Orthorhombic NiCuIn from first principles

This crystal was derived from NiAuIn (Imma) by replacing Au by Cu.

The geometry is from r2SCAN (our DFT code, 500 eV cutoff) under symmetry constraints. Values from PBEsol (our DFT code) follow a separate relaxation.

Computing times, on virtual CPUs of a shared AMD EPYC server
Method | k-points | One run
r2SCAN (our DFT code) | 9×9×9 | 77 s on 1 CPU
PBEsol (our DFT code) | 9×9×9 | 50 s on 1 CPU
TM (VASP) | 9×9×9 | not given
r2SCAN+rVV10 (our DFT code) | 9×9×9 | 41 s on 1 CPU
HSE06 (our DFT code) | 7×7×7 | 40 s on 6 CPUs
HISS (our DFT code) | 7×7×7 | 43 s on 6 CPUs
One run is the wall time to compute the 6-atom cell from scratch, at fixed geometry with those k-points, plus any analysis of its bands, orbitals and charges, which differs between methods.

The properties listed below are for a state with no moment on Ni. The plasma energy is the unscreened one, from the bands' slopes on the Fermi surface, which was sampled on a fine grid of its own, and not on the k-mesh. It is not the plasmon's energy, which is shifted by transitions between bands. Among metals that have been measured, Drude fits to optical data mostly come within 10% of such values for simple and noble metals. They are up to about 40% lower for transition metals and their compounds, and lower still for strongly correlated ones. The mean over directions is a root mean square. The product ρλ of resistivity and mean free path follows from the Fermi surface alone, which was sampled on a fine grid of its own, and not on the k-mesh. It assumes one mean free path λ for all electrons, and gives neither ρ nor λ by itself. The smaller it is, the less resistivity a thin film's or wire's surfaces add. As a guide to real films it is rough: among metals that have been measured, fits to resistivity against thickness match it for some, and are larger for most, at times tenfold. The mean over directions is a harmonic one.

The crystal is orthorhombic (Imma). Its primitive cell in extended XYZ format, in Å:
6
Lattice="-2.6501 3.2491 2.8584 2.6501 -3.2491 2.8584 2.6501 3.2491 -2.8584" pbc="T T T"
Ni 1.325 -1.625 1.429
Ni 1.325 1.625 -1.429
In 2.65 0 0
In 0 0 2.858
Cu 0 3.249 0
Cu 0 0 0

Property | Method and value
Formation energy (eV/atom) | r2SCAN gives 0.019, PBEsol gives 0.036
Volume per atom (Å³) | r2SCAN gives 16.41, PBEsol gives 16.17
Drude plasma energy (mean over directions), in eV | r2SCAN gives 4.17, PBEsol gives 4.13
Resistivity times mean free path, ρλ (mean over directions), in 10⁻¹⁶ Ω m² | r2SCAN gives 15.8, PBEsol gives 15.5

It has no band gap in r2SCAN. It has none in HSE06 or HISS either.

A sample of this composition has been made, with a cell that fits P63/mmc (Kalyana Raman et al., 1964).

At 0 K, the machine-learned potential SevenNet-0 finds it unstable, with imaginary vibration at the zone centre (down to 37i cm⁻¹).